Relaxed structures: PtNi2

Films of PtNi2 with (100) faces were cut to different thicknesses. Each has the bulk's composition, and bare surfaces. Indices refer to the conventional cell of the ordered crystal (Immm). On the cubic axes of the simpler crystal in which Ni and Pt aren't told apart, (100) is of the type {110}. The in-plane lattice was held at the bulk's, and all atoms relaxed.

The (100) surface of PtNi2 (Immm), 4.0 Å film, spin-polarized, relaxed in PBE (VASP):
9
Lattice="7.8428 0 0 0 3.6194 0 0 0 15.6737" pbc="T T F"
Pt 3.921 1.81 6.52
Ni 1.36 1.81 6.664
Ni 6.483 1.81 6.664
Pt 0 0 7.837
Ni 2.611 0 7.837
Ni 5.232 0 7.837
Ni 1.36 1.81 9.01
Ni 6.483 1.81 9.01
Pt 3.921 1.81 9.154

The (100) surface of PtNi2 (Immm), 5.3 Å film, spin-polarized, relaxed in PBE (VASP):
12
Lattice="7.8428 0 0 0 3.6194 0 0 0 17.0105" pbc="T T F"
Ni 1.388 1.81 6.644
Pt 3.921 1.81 6.618
Ni 6.455 1.81 6.644
Pt 0 0 7.663
Ni 2.593 0 7.858
Ni 5.25 0 7.858
Ni 1.329 1.81 9.153
Ni 6.514 1.81 9.153
Pt 3.921 1.81 9.348
Pt 0 0 10.392
Ni 2.534 0 10.367
Ni 5.309 0 10.367

The (100) surface of PtNi2 (Immm), 6.7 Å film, spin-polarized, relaxed in PBE (VASP):
15
Lattice="7.8428 0 0 0 3.6194 0 0 0 18.3474" pbc="T T F"
Pt 3.921 1.81 6.573
Ni 1.364 1.81 6.691
Ni 6.479 1.81 6.691
Pt 0 0 7.748
Ni 2.579 0 7.833
Ni 5.264 0 7.833
Ni 1.311 1.81 9.174
Pt 3.921 1.81 9.174
Ni 6.532 1.81 9.174
Ni 2.579 0 10.514
Ni 5.264 0 10.514
Pt 0 0 10.599
Ni 1.364 1.81 11.657
Ni 6.479 1.81 11.657
Pt 3.921 1.81 11.774
